Relaxed structures: WRh

Films of WRh with (101) faces were cut to different thicknesses. Each has the bulk's composition, and bare surfaces. Indices refer to the conventional cell of the ordered crystal (P4/mmm). On the cubic axes of the simpler crystal in which Rh and W aren't told apart, (101) is of the type {111}. The in-plane lattice was held at the bulk's, and all atoms relaxed.

WRh (P4/mmm), relaxed in r2SCAN (VASP):
{"group": "P4/mmm", "cell": {"a": 2.744, "c": 3.905}, "sites": [["Rh", "1d", 0.5, 0.5, 0.5], ["W", "1a", 0, 0, 0]]}

WRh (P4/mmm), relaxed in PBEsol (Quantum ESPRESSO):
{"group": "P4/mmm", "cell": {"a": 2.729, "c": 3.881}, "sites": [["Rh", "1d", 0.5, 0.5, 0.5], ["W", "1a", 0, 0, 0]]}

The (101) surface of WRh (P4/mmm), 4.5 Å film, relaxed in r2SCAN (VASP):
4
Lattice="4.773 0 0 0 2.7441 0 0 0 15.2351" pbc="T T F"
Rh 0.903 1.372 6.485
W 3.248 0 6.664
W 1.562 0 8.571
Rh 3.907 1.372 8.75

The (101) surface of WRh (P4/mmm), 4.5 Å film, relaxed in PBEsol (Quantum ESPRESSO):
4
Lattice="4.7448 0 0 0 2.7295 0 0 0 15.2351" pbc="T T F"
Rh 0.889 1.365 6.505
W 3.226 0 6.654
W 1.555 0 8.581
Rh 3.892 1.365 8.73

The (101) surface of WRh (P4/mmm), 6.7 Å film, relaxed in r2SCAN (VASP):
6
Lattice="4.773 0 0 0 2.7441 0 0 0 17.4702" pbc="T T F"
Rh 0.881 1.372 6.543
W 3.215 0 6.583
W 1.615 0 8.735
Rh 4.002 1.372 8.735
W 0.016 0 10.887
Rh 2.35 1.372 10.927

The (101) surface of WRh (P4/mmm), 6.7 Å film, relaxed in PBEsol (Quantum ESPRESSO):
6
Lattice="4.7448 0 0 0 2.7295 0 0 0 17.4702" pbc="T T F"
W 3.201 0 6.588
Rh 0.881 1.365 6.554
W 1.606 0 8.735
Rh 3.978 1.365 8.735
W 0.011 0 10.882
Rh 2.331 1.365 10.917

The (101) surface of WRh (P4/mmm), 8.9 Å film, relaxed in r2SCAN (VASP):
8
Lattice="4.773 0 0 0 2.7441 0 0 0 19.7053" pbc="T T F"
Rh 0.84 1.372 6.536
W 3.197 0 6.592
W 1.603 0 8.669
Rh 3.974 1.372 8.726
W 0.049 0 11.036
Rh 2.451 1.372 10.979
W 3.228 0 13.113
Rh 0.812 1.372 13.17

The (101) surface of WRh (P4/mmm), 8.9 Å film, relaxed in PBEsol (Quantum ESPRESSO):
8
Lattice="4.7448 0 0 0 2.7295 0 0 0 19.7053" pbc="T T F"
W 3.188 0 6.599
Rh 0.848 1.365 6.555
W 1.59 0 8.683
Rh 3.951 1.365 8.734
W 0.052 0 11.023
Rh 2.436 1.365 10.971
W 3.199 0 13.106
Rh 0.794 1.365 13.151

The (101) surface of WRh (P4/mmm), 11.2 Å film, relaxed in r2SCAN (VASP):
10
Lattice="4.773 0 0 0 2.7441 0 0 0 21.9405" pbc="T T F"
Rh 0.866 1.372 6.531
W 3.213 0 6.581
W 1.612 0 8.677
Rh 3.98 1.372 8.727
W 0.037 0 10.97
Rh 2.423 1.372 10.97
Rh 0.866 1.372 13.213
W 3.234 0 13.264
W 1.634 0 15.36
Rh 3.981 1.372 15.41

The (101) surface of WRh (P4/mmm), 11.2 Å film, relaxed in PBEsol (Quantum ESPRESSO):
10
Lattice="4.7448 0 0 0 2.7295 0 0 0 21.9405" pbc="T T F"
W 3.203 0 6.595
Rh 0.872 1.365 6.553
W 1.604 0 8.692
Rh 3.96 1.365 8.742
W 0.036 0 10.97
Rh 2.409 1.365 10.97
W 3.214 0 13.249
Rh 0.858 1.365 13.199
W 1.615 0 15.345
Rh 3.946 1.365 15.387
